Relaxed structures: Ni5AlAs

One point defect at a time was put into Ni5AlAs: Al vacancy; Ni vacancy (10-fold site). The perfect cell has 28 atoms. Its lattice was held, and the atoms relaxed.

A neutral Al vacancy in Ni5AlAs (P4/mmm), 28-atom cell, relaxed in r2SCAN (VASP):
{"group": "I4/mmm", "cell": {"a": 7.233, "c": 12.681}, "sites": [["Al", "2b", 0, 0, 0.5], ["Al", "4c", 0, 0.5, 0], ["As", "8f", 0.25, 0.25, 0.25], ["Ni", "8h", 0.2489, 0.2489, 0], ["Ni", "16n", 0, 0.244, 0.132], ["Ni", "16n", 0, 0.2516, 0.365]]}

A neutral Al vacancy in Ni5AlAs (P4/mmm), 28-atom cell, relaxed in PBEsol (VASP):
{"group": "I4/mmm", "cell": {"a": 7.215, "c": 12.652}, "sites": [["Al", "2b", 0, 0, 0.5], ["Al", "4c", 0, 0.5, 0], ["As", "8f", 0.25, 0.25, 0.25], ["Ni", "8h", 0.2486, 0.2486, 0], ["Ni", "16n", 0, 0.2435, 0.1323], ["Ni", "16n", 0, 0.2515, 0.3645]]}

A neutral Ni vacancy (10-fold site) in Ni5AlAs (P4/mmm), 28-atom cell, relaxed in r2SCAN (VASP):
27
Lattice="0 7.2325 0 -7.2325 0 0 3.6163 3.6163 6.3406" pbc="T T T"
Ni -3.616 0.005 0.003
Ni 0 0.025 0.029
Ni -3.616 3.611 0.003
Ni 0 3.591 0.029
Al -5.43 5.424 0.012
Al -1.802 5.424 0.012
Ni -3.616 1.808 1.699
Ni -5.426 3.611 1.721
Ni -1.806 3.611 1.721
Ni -3.616 5.424 1.728
Ni 0 5.424 1.733
Ni -5.426 7.238 1.721
Ni -1.806 7.238 1.721
As 0 3.558 3.126
As 0 7.291 3.126
As -3.616 3.606 3.178
As -3.616 7.242 3.178
Ni -1.799 3.61 4.617
Ni 1.799 3.61 4.617
Ni -3.616 5.424 4.635
Ni 0 5.424 4.573
Ni -1.799 7.238 4.617
Ni 1.799 7.238 4.617
Ni -3.616 9.041 4.641
Ni 0 9.041 4.642
Al -1.812 5.424 6.335
Al 1.812 5.424 6.335

A neutral Ni vacancy (10-fold site) in Ni5AlAs (P4/mmm), 28-atom cell, relaxed in PBEsol (VASP):
27
Lattice="0 7.2152 0 -7.2152 0 0 3.6076 3.6076 6.3259" pbc="T T T"
Ni -3.608 0.01 0.002
Ni 0 0.021 0.029
Ni -3.608 3.598 0.002
Ni 0 3.587 0.029
Al -5.419 5.411 0.012
Al -1.796 5.411 0.012
Ni -3.608 1.804 1.702
Ni -5.409 3.605 1.722
Ni -1.806 3.605 1.722
Ni -3.608 5.411 1.729
Ni 0 5.411 1.744
Ni -5.409 7.217 1.722
Ni -1.806 7.217 1.722
As 0 3.531 3.111
As 0 7.292 3.111
As -3.608 3.598 3.173
As -3.608 7.225 3.173
Ni 0 5.411 4.547
Ni -1.792 3.603 4.6
Ni 1.792 3.603 4.6
Ni -3.608 5.411 4.619
Ni -1.792 7.22 4.6
Ni 1.792 7.22 4.6
Ni -3.608 9.019 4.625
Ni 0 9.019 4.639
Al -1.811 5.411 6.324
Al 1.811 5.411 6.324
